Relaxed structures: ZnGaAlO4

Biaxial strain was applied to ZnGaAlO4 in the (100) plane. Positive strain is tensile. Indices refer to the conventional cell of the ordered crystal (Imma). On the cubic axes of the simpler crystal in which Al and Ga aren't told apart, (100) is of the type {110}. The atoms and the rest of the lattice relaxed, so that the only stress is the imposed one.

ZnGaAlO4 (Imma), +1.5% biaxial strain in the (100) plane, relaxed in r2SCAN (VASP):
{"group": "Imma", "cell": {"a": 5.708, "b": 5.933, "c": 8.356}, "sites": [["Al", "4d", 0.25, 0.25, 0.75], ["Ga", "4a", 0, 0, 0], ["O", "8h", 0, 0.0317, 0.7597], ["O", "8i", 0.231, 0.25, 0.9814], ["Zn", "4e", 0, 0.25, 0.371]]}

ZnGaAlO4 (Imma), +1.5% biaxial strain in the (100) plane, relaxed in PBEsol (VASP):
{"group": "Imma", "cell": {"a": 5.717, "b": 5.936, "c": 8.366}, "sites": [["Al", "4d", 0.25, 0.25, 0.75], ["Ga", "4a", 0, 0, 0], ["O", "8h", 0, 0.031, 0.7595], ["O", "8i", 0.2312, 0.25, 0.9818], ["Zn", "4e", 0, 0.25, 0.3709]]}

ZnGaAlO4 (Imma), +1.5% biaxial strain in the (100) plane, relaxed in LDA (CP2K):
{"group": "Imma", "cell": {"a": 5.662, "b": 5.889, "c": 8.297}, "sites": [["Al", "4d", 0.25, 0.25, 0.75], ["Ga", "4a", 0, 0, 0], ["O", "8h", 0, 0.0314, 0.7592], ["O", "8i", 0.2319, 0.25, 0.9815], ["Zn", "4e", 0, 0.25, 0.3705]]}

ZnGaAlO4 (Imma), +3% biaxial strain in the (100) plane, relaxed in r2SCAN (VASP):
{"group": "Imma", "cell": {"a": 5.658, "b": 6.021, "c": 8.479}, "sites": [["Al", "4d", 0.25, 0.25, 0.75], ["Ga", "4a", 0, 0, 0], ["O", "8h", 0, 0.0324, 0.7609], ["O", "8i", 0.2316, 0.25, 0.9812], ["Zn", "4e", 0, 0.25, 0.3692]]}

ZnGaAlO4 (Imma), +3% biaxial strain in the (100) plane, relaxed in PBEsol (VASP):
{"group": "Imma", "cell": {"a": 5.666, "b": 6.024, "c": 8.49}, "sites": [["Al", "4d", 0.25, 0.25, 0.75], ["Ga", "4a", 0, 0, 0], ["O", "8h", 0, 0.0315, 0.7607], ["O", "8i", 0.2318, 0.25, 0.9815], ["Zn", "4e", 0, 0.25, 0.369]]}

ZnGaAlO4 (Imma), +3% biaxial strain in the (100) plane, relaxed in LDA (CP2K):
{"group": "Imma", "cell": {"a": 5.611, "b": 5.977, "c": 8.42}, "sites": [["Al", "4d", 0.25, 0.25, 0.75], ["Ga", "4a", 0, 0, 0], ["O", "8h", 0, 0.0319, 0.7604], ["O", "8i", 0.2326, 0.25, 0.9814], ["Zn", "4e", 0, 0.25, 0.3686]]}

ZnGaAlO4 (Imma), +4.5% biaxial strain in the (100) plane, relaxed in r2SCAN (VASP):
{"group": "Imma", "cell": {"a": 5.616, "b": 6.108, "c": 8.603}, "sites": [["Al", "4d", 0.25, 0.25, 0.75], ["Ga", "4a", 0, 0, 0], ["O", "8h", 0, 0.0334, 0.7619], ["O", "8i", 0.232, 0.25, 0.9812], ["Zn", "4e", 0, 0.25, 0.3683]]}

ZnGaAlO4 (Imma), +4.5% biaxial strain in the (100) plane, relaxed in PBEsol (VASP):
{"group": "Imma", "cell": {"a": 5.622, "b": 6.111, "c": 8.613}, "sites": [["Al", "4d", 0.25, 0.25, 0.75], ["Ga", "4a", 0, 0, 0], ["O", "8h", 0, 0.0324, 0.7618], ["O", "8i", 0.2323, 0.25, 0.9814], ["Zn", "4e", 0, 0.25, 0.3678]]}

ZnGaAlO4 (Imma), +4.5% biaxial strain in the (100) plane, relaxed in LDA (CP2K):
{"group": "Imma", "cell": {"a": 5.566, "b": 6.064, "c": 8.543}, "sites": [["Al", "4d", 0.25, 0.25, 0.75], ["Ga", "4a", 0, 0, 0], ["O", "8h", 0, 0.0328, 0.7616], ["O", "8i", 0.233, 0.25, 0.9814], ["Zn", "4e", 0, 0.25, 0.3673]]}

ZnGaAlO4 (Imma), +4.5% biaxial strain in the (100) plane, other dimensions held, relaxed in r2SCAN (VASP):
{"group": "Imma", "cell": {"a": 5.765, "b": 6.108, "c": 8.603}, "sites": [["Al", "4d", 0.25, 0.25, 0.75], ["Ga", "4a", 0, 0, 0], ["O", "8h", 0, 0.0341, 0.7612], ["O", "8i", 0.2297, 0.25, 0.9813], ["Zn", "4e", 0, 0.25, 0.3712]]}

ZnGaAlO4 (Imma), +4.5% biaxial strain in the (100) plane, other dimensions held, relaxed in PBEsol (VASP):
{"group": "Imma", "cell": {"a": 5.775, "b": 6.111, "c": 8.613}, "sites": [["Al", "4d", 0.25, 0.25, 0.75], ["Ga", "4a", 0, 0, 0], ["O", "8h", 0, 0.0332, 0.7609], ["O", "8i", 0.2299, 0.25, 0.9815], ["Zn", "4e", 0, 0.25, 0.3711]]}

ZnGaAlO4 (Imma), +4.5% biaxial strain in the (100) plane, other dimensions held, relaxed in LDA (CP2K):
{"group": "Imma", "cell": {"a": 5.721, "b": 6.064, "c": 8.543}, "sites": [["Al", "4d", 0.25, 0.25, 0.75], ["Ga", "4a", 0, 0, 0], ["O", "8h", 0, 0.0334, 0.7608], ["O", "8i", 0.2306, 0.25, 0.9815], ["Zn", "4e", 0, 0.25, 0.3707]]}
